Crystal record: MgTl2CdF6 (P4/mmm)

The starting structure is a calculated one, made by putting other elements into a structure from the Materials Project or the Crystallography Open Database and relaxing it with the learned potential PET-OMat.

How was it computed?
Structure relaxed by HSE06 in the program VASP. Relaxed separately: r2SCAN (VASP) and the machine-learned potential PET-MAD-S 1.6.

Computing times, on virtual CPUs of a shared Intel Xeon server
Method | k-points | One run
HSE06 (VASP) | 4×4×2 | not given
r2SCAN (VASP) | 6×6×3 | not given
GLLB-SC (GPAW) | 6×6×3 | 91 s on 2 CPUs
HSE06+BSE (VASP) | 7×7×4 | not given
PET-MAD-S 1.6 | n/a | under 1 s on 1 CPU
One run is the wall time to compute the 10-atom cell from scratch, at fixed geometry with those k-points, plus any analysis of its bands, orbitals and charges, which differs between methods. Semilocal runs correct the energies, forces and stresses of HSE06 (VASP) for a coarse k-mesh, and a single run's time leaves them out. The time of a method with +BSE in its name includes its semilocal bands and screening, but not the run whose gap it borrows.

A machine-learned potential finds that this structure, once disturbed, distorts and gains at least 7 meV per atom. Spin-orbit coupling is left out of the properties listed below, though the crystal holds Tl. The HSE06 k-mesh is coarse, which can put its gap about 0.05 eV off.

Where are the atoms?
The crystal is tetragonal, P4/mmm (No. 123), with a = 4.311 Å, c = 8.525 Å. Its sites are F 2e (0, 1/2, 1/2), 2f (0, 1/2, 0), 2h (1/2, 1/2, 0.227); Mg 1c (1/2, 1/2, 0); Cd 1d (1/2, 1/2, 1/2); Tl 2g (0, 0, 0.238).

What does the calculation predict?
Property | Method and value
Band gap (eV) | HSE06 gives 5.06, r2SCAN gives 4.12
Formation energy (eV/atom) | HSE06 gives −2.508, r2SCAN gives −2.662, PET-MAD-S 1.6 gives −2.676
Volume per atom (Å³) | HSE06 gives 15.85, r2SCAN gives 15.46, PET-MAD-S 1.6 gives 15.41
Bulk modulus (GPa) | PET-MAD-S 1.6 gives 71
Harmonic-mean electron mass (m_e) | HSE06 gives 0.475, r2SCAN gives 0.481
Harmonic-mean hole mass (m_e) | HSE06 gives 1.78

In HSE06 the gap is indirect; the conduction edge is mainly Tl p and Cd s. The hybrid M06-HF in the program VASP has no result, as it failed a test of convergence. Excitons were added by the Bethe-Salpeter equation (HSE06+BSE, in VASP), on PBEsol bands moved rigidly to the gap of HSE06. The equation's k-mesh and limited bands can put its refractive index 5% off, or 10% near the absorption edge. HSE06's gap is often 1 to 3 eV too narrow in a wide-gap crystal, and about 1 eV in a thin film, which puts the excitons too low by as much, and an index up to 15% too high. In HSE06+BSE, the mean refractive index at 589 nm is 1.90.

What is known of its stability?
At 0 K, PBEsol in the program GPAW finds it unstable, with imaginary vibration at the zone centre (down to 56i cm⁻¹).